Relaxed structures: Rh

Films of Rh with (001) faces were cut to different thicknesses. Each has the bulk's composition, and bare surfaces. The in-plane lattice was held at the bulk's, and all atoms relaxed.

The (001) surface of Rh (Fm-3m), 5.7 Å film, relaxed in PBE (VASP):
3
Lattice="2.7076 0 0 0 2.7076 0 0 0 16.8305" pbc="T T F"
Rh 1.354 1.354 6.577
Rh 0 0 8.415
Rh 1.354 1.354 10.253

The (001) surface of Rh (Fm-3m), 7.7 Å film, relaxed in PBE (VASP):
4
Lattice="2.7076 0 0 0 2.7076 0 0 0 18.7458" pbc="T T F"
Rh 1.354 1.354 6.562
Rh 0 0 8.405
Rh 1.354 1.354 10.341
Rh 0 0 12.183

The (001) surface of Rh (Fm-3m), 9.6 Å film, relaxed in PBE (VASP):
5
Lattice="2.7076 0 0 0 2.7076 0 0 0 20.6611" pbc="T T F"
Rh 1.354 1.354 6.574
Rh 0 0 8.401
Rh 1.354 1.354 10.331
Rh 0 0 12.26
Rh 1.354 1.354 14.087

The (001) surface of Rh (Fm-3m), 11.5 Å film, relaxed in PBE (VASP):
6
Lattice="2.7076 0 0 0 2.7076 0 0 0 22.5764" pbc="T T F"
Rh 1.354 1.354 6.578
Rh 0 0 8.41
Rh 1.354 1.354 10.324
Rh 0 0 12.252
Rh 1.354 1.354 14.166
Rh 0 0 15.998
